Tetragonal La2ZrScGa4 from first principles

This crystal was modelled from LaScGa2 (P4/mmm) by replacing 50% of the Sc by Lu in an ordered pattern, then replacing Lu by Zr.

Method
We optimised the atoms and lattice with plane-wave r2SCAN in VASP, keeping the symmetry. We then ran mTASK (VASP) and all-electron LDA (FLEUR) on the result. For comparison we relaxed it with PBEsol (VASP).

Computing times, on virtual CPUs of a shared Intel Xeon server
Method | k-points | One run
r2SCAN (VASP) | 7×7×5 | not given
PBEsol (VASP) | 7×7×5 | not given
LDA (FLEUR) | 7×7×5 | 6.4 min on 1 CPU
mTASK (VASP) | 7×7×5 | not given
One run is the wall time to compute the 8-atom cell from scratch, at fixed geometry with those k-points, plus any analysis of its bands, orbitals and charges, which differs between methods.

A machine-learned potential finds that this structure, once disturbed, distorts and gains at least 16 meV per atom. mTASK is a more strongly nonlocal form of the meta-GGA TASK, made for the gaps of low-dimensional materials. The density of states is a broadened average over interpolated bands, and can be 20% or more from the value at the Fermi level itself.

Structure
data_La2ZrScGa4
_symmetry_space_group_name_H-M 'P4/mmm'
_symmetry_Int_Tables_number 123
_cell_length_a 5.073
_cell_length_b 5.073
_cell_length_c 6.978
_cell_angle_alpha 90
_cell_angle_beta 90
_cell_angle_gamma 90
loop_
_atom_site_label
_atom_site_fract_x
_atom_site_fract_y
_atom_site_fract_z
Zr1 0 0 0.5
Sc1 0.5 0.5 0.5
Ga1 0 0.5 0.2966
La1 0 0 0
La2 0.5 0.5 0

Properties
Formation energy (eV/atom): r2SCAN gives −0.596, PBEsol gives −0.561
Volume per atom (Å³): r2SCAN gives 22.45, PBEsol gives 21.63
Density of states at E_F (states/eV per atom): r2SCAN gives 0.65, PBEsol gives 0.68, mTASK gives 0.55, LDA gives 0.74

It has no band gap in r2SCAN. r2SCAN in the program GPAW has no result, as it didn't converge within the allowed steps. The machine-learned potential PET-OMAD-S has no result, as it relaxes the crystal to another structure.